Relaxed structures: BaSe2S

A uniaxial stress strained BaSe2S along [100]. Positive strain is tensile. Indices refer to the conventional cell of the ordered crystal (P-421m). The atoms and the rest of the lattice relaxed, so that the only stress is the imposed one.

BaSe2S (P-421m), relaxed in PBEsol+D3 (GPAW):
{"group": "P-42_1m", "cell": {"a": 7.03, "c": 4.191}, "sites": [["Ba", "2a", 0, 0, 0], ["S", "2c", 0, 0.5, 0.8052], ["Se", "4e", 0.1898, 0.6898, 0.514]]}

BaSe2S (P-421m), relaxed in rSCAN (VASP):
{"group": "P-42_1m", "cell": {"a": 7.19, "c": 4.343}, "sites": [["Ba", "2a", 0, 0, 0], ["S", "2c", 0, 0.5, 0.7992], ["Se", "4e", 0.1862, 0.6862, 0.5244]]}

BaSe2S (P-421m), relaxed in mBEEF (VASP):
{"group": "P-42_1m", "cell": {"a": 7.28, "c": 4.46}, "sites": [["Ba", "2a", 0, 0, 0], ["S", "2c", 0, 0.5, 0.7991], ["Se", "4e", 0.1842, 0.6842, 0.5385]]}

BaSe2S (P-421m), relaxed in HISS (our DFT code):
{"group": "P-42_1m", "cell": {"a": 7.16, "c": 4.345}, "sites": [["Ba", "2a", 0, 0, 0], ["S", "2c", 0, 0.5, 0.7944], ["Se", "4e", 0.1849, 0.6849, 0.524]]}

BaSe2S (P-421m), -1% uniaxial strain along [100], relaxed in HSE06 (our DFT code):
{"group": "P2_12_12", "cell": {"a": 7.112, "b": 7.227, "c": 4.365}, "sites": [["Ba", "2a", 0, 0, 0.001], ["S", "2b", 0, 0.5, 0.7972], ["Se", "4c", 0.1862, 0.686, 0.5259]]}

BaSe2S (P-421m), -1% uniaxial strain along [100], relaxed in PBEsol (VASP):
{"group": "P2_12_12", "cell": {"a": 6.978, "b": 7.088, "c": 4.255}, "sites": [["Ba", "2a", 0, 0, 0.0016], ["S", "2b", 0, 0.5, 0.8008], ["Se", "4c", 0.1904, 0.6906, 0.5161]]}

BaSe2S (P-421m), -1% uniaxial strain along [100], relaxed in r2SCAN (our DFT code):
{"group": "P2_12_12", "cell": {"a": 7.127, "b": 7.241, "c": 4.357}, "sites": [["Ba", "2a", 0, 0, 0.001], ["S", "2b", 0, 0.5, 0.7995], ["Se", "4c", 0.1866, 0.6865, 0.5248]]}

BaSe2S (P-421m), -1% uniaxial strain along [100], relaxed in rSCAN (VASP):
{"group": "P2_12_12", "cell": {"a": 7.119, "b": 7.232, "c": 4.35}, "sites": [["Ba", "2a", 0, 0, 0.001], ["S", "2b", 0, 0.5, 0.7993], ["Se", "4c", 0.1865, 0.6864, 0.5247]]}

BaSe2S (P-421m), -1% uniaxial strain along [100], relaxed in mBEEF (VASP):
{"group": "P2_12_12", "cell": {"a": 7.208, "b": 7.327, "c": 4.465}, "sites": [["Ba", "2a", 0, 0, 0.0004], ["S", "2b", 0, 0.5, 0.799], ["Se", "4c", 0.1848, 0.6841, 0.5386]]}

BaSe2S (P-421m), -1% uniaxial strain along [100], relaxed in HISS (our DFT code):
{"group": "P2_12_12", "cell": {"a": 7.084, "b": 7.203, "c": 4.353}, "sites": [["Ba", "2a", 0, 0, 0.001], ["S", "2b", 0, 0.5, 0.7945], ["Se", "4c", 0.1852, 0.6851, 0.5244]]}

BaSe2S (P-421m), -2% uniaxial strain along [100], relaxed in HSE06 (our DFT code):
{"group": "P2_12_12", "cell": {"a": 7.04, "b": 7.271, "c": 4.372}, "sites": [["Ba", "2a", 0, 0, 0.002], ["S", "2b", 0, 0.5, 0.7973], ["Se", "4c", 0.1865, 0.6862, 0.5263]]}

BaSe2S (P-421m), -2% uniaxial strain along [100], relaxed in PBEsol (VASP):
{"group": "P2_12_12", "cell": {"a": 6.908, "b": 7.13, "c": 4.262}, "sites": [["Ba", "2a", 0, 0, 0.0033], ["S", "2b", 0, 0.5, 0.8008], ["Se", "4c", 0.1907, 0.691, 0.5165]]}

BaSe2S (P-421m), -2% uniaxial strain along [100], relaxed in r2SCAN (our DFT code):
{"group": "P2_12_12", "cell": {"a": 7.055, "b": 7.284, "c": 4.364}, "sites": [["Ba", "2a", 0, 0, 0.002], ["S", "2b", 0, 0.5, 0.7995], ["Se", "4c", 0.1869, 0.6867, 0.5252]]}

BaSe2S (P-421m), -2% uniaxial strain along [100], relaxed in rSCAN (VASP):
{"group": "P2_12_12", "cell": {"a": 7.047, "b": 7.275, "c": 4.357}, "sites": [["Ba", "2a", 0, 0, 0.0019], ["S", "2b", 0, 0.5, 0.7994], ["Se", "4c", 0.1868, 0.6866, 0.5252]]}

BaSe2S (P-421m), -2% uniaxial strain along [100], relaxed in mBEEF (VASP):
{"group": "P2_12_12", "cell": {"a": 7.135, "b": 7.376, "c": 4.471}, "sites": [["Ba", "2a", 0, 0, 0.0005], ["S", "2b", 0, 0.5, 0.7993], ["Se", "4c", 0.1854, 0.6839, 0.5391]]}

BaSe2S (P-421m), -2% uniaxial strain along [100], relaxed in HISS (our DFT code):
{"group": "P2_12_12", "cell": {"a": 7.013, "b": 7.247, "c": 4.359}, "sites": [["Ba", "2a", 0, 0, 0.0018], ["S", "2b", 0, 0.5, 0.7947], ["Se", "4c", 0.1856, 0.6852, 0.5249]]}

BaSe2S (P-421m), -3% uniaxial strain along [100], relaxed in HSE06 (our DFT code):
{"group": "P2_12_12", "cell": {"a": 6.968, "b": 7.316, "c": 4.379}, "sites": [["Ba", "2a", 0, 0, 0.0028], ["S", "2b", 0, 0.5, 0.7976], ["Se", "4c", 0.1869, 0.6863, 0.5269]]}

BaSe2S (P-421m), -3% uniaxial strain along [100], relaxed in PBEsol (VASP):
{"group": "P2_12_12", "cell": {"a": 6.837, "b": 7.173, "c": 4.27}, "sites": [["Ba", "2a", 0, 0, 0.0049], ["S", "2b", 0, 0.5, 0.8008], ["Se", "4c", 0.191, 0.6914, 0.517]]}

BaSe2S (P-421m), -3% uniaxial strain along [100], relaxed in r2SCAN (our DFT code):
{"group": "P2_12_12", "cell": {"a": 6.983, "b": 7.328, "c": 4.371}, "sites": [["Ba", "2a", 0, 0, 0.0029], ["S", "2b", 0, 0.5, 0.7997], ["Se", "4c", 0.1873, 0.6868, 0.5258]]}

BaSe2S (P-421m), -3% uniaxial strain along [100], relaxed in PBEsol+D3 (GPAW):
{"group": "P2_12_12", "cell": {"a": 6.818, "b": 7.155, "c": 4.213}, "sites": [["Ba", "2a", 0, 0, 0.0046], ["S", "2b", 0, 0.5, 0.8048], ["Se", "4c", 0.1903, 0.6912, 0.5152]]}

BaSe2S (P-421m), -3% uniaxial strain along [100], relaxed in rSCAN (VASP):
{"group": "P2_12_12", "cell": {"a": 6.975, "b": 7.32, "c": 4.364}, "sites": [["Ba", "2a", 0, 0, 0.0028], ["S", "2b", 0, 0.5, 0.7997], ["Se", "4c", 0.1872, 0.6868, 0.5258]]}

BaSe2S (P-421m), -3% uniaxial strain along [100], relaxed in mBEEF (VASP):
{"group": "P2_12_12", "cell": {"a": 7.062, "b": 7.429, "c": 4.483}, "sites": [["Ba", "2a", 0, 0, 0.9997], ["S", "2b", 0, 0.5, 0.8012], ["Se", "4c", 0.1861, 0.6836, 0.5412]]}

BaSe2S (P-421m), -3% uniaxial strain along [100], relaxed in HISS (our DFT code):
{"group": "P2_12_12", "cell": {"a": 6.941, "b": 7.292, "c": 4.367}, "sites": [["Ba", "2a", 0, 0, 0.0025], ["S", "2b", 0, 0.5, 0.7951], ["Se", "4c", 0.186, 0.6853, 0.5256]]}

BaSe2S (P-421m), -3% uniaxial strain along [100], other dimensions held, relaxed in HSE06 (our DFT code):
{"group": "P2_12_12", "cell": {"a": 6.968, "b": 7.184, "c": 4.359}, "sites": [["Ba", "2a", 0, 0, 0.002], ["S", "2b", 0, 0.5, 0.7978], ["Se", "4c", 0.1879, 0.6876, 0.5246]]}

BaSe2S (P-421m), -3% uniaxial strain along [100], other dimensions held, relaxed in PBEsol (VASP):
{"group": "P2_12_12", "cell": {"a": 6.837, "b": 7.049, "c": 4.247}, "sites": [["Ba", "2a", 0, 0, 0.003], ["S", "2b", 0, 0.5, 0.8033], ["Se", "4c", 0.1919, 0.6923, 0.516]]}

BaSe2S (P-421m), -3% uniaxial strain along [100], other dimensions held, relaxed in r2SCAN (our DFT code):
{"group": "P2_12_12", "cell": {"a": 6.983, "b": 7.199, "c": 4.35}, "sites": [["Ba", "2a", 0, 0, 0.0018], ["S", "2b", 0, 0.5, 0.8007], ["Se", "4c", 0.1882, 0.688, 0.5241]]}

BaSe2S (P-421m), -3% uniaxial strain along [100], other dimensions held, relaxed in rSCAN (VASP):
{"group": "P2_12_12", "cell": {"a": 6.975, "b": 7.191, "c": 4.343}, "sites": [["Ba", "2a", 0, 0, 0.0018], ["S", "2b", 0, 0.5, 0.8004], ["Se", "4c", 0.1881, 0.688, 0.5239]]}

BaSe2S (P-421m), -3% uniaxial strain along [100], other dimensions held, relaxed in mBEEF (VASP):
{"group": "P2_12_12", "cell": {"a": 7.062, "b": 7.281, "c": 4.462}, "sites": [["Ba", "2a", 0, 0, 0.0008], ["S", "2b", 0, 0.5, 0.798], ["Se", "4c", 0.1869, 0.6857, 0.5362]]}

BaSe2S (P-421m), -3% uniaxial strain along [100], other dimensions held, relaxed in HISS (our DFT code):
{"group": "P2_12_12", "cell": {"a": 6.941, "b": 7.156, "c": 4.343}, "sites": [["Ba", "2a", 0, 0, 0.0018], ["S", "2b", 0, 0.5, 0.7958], ["Se", "4c", 0.1869, 0.6867, 0.5235]]}
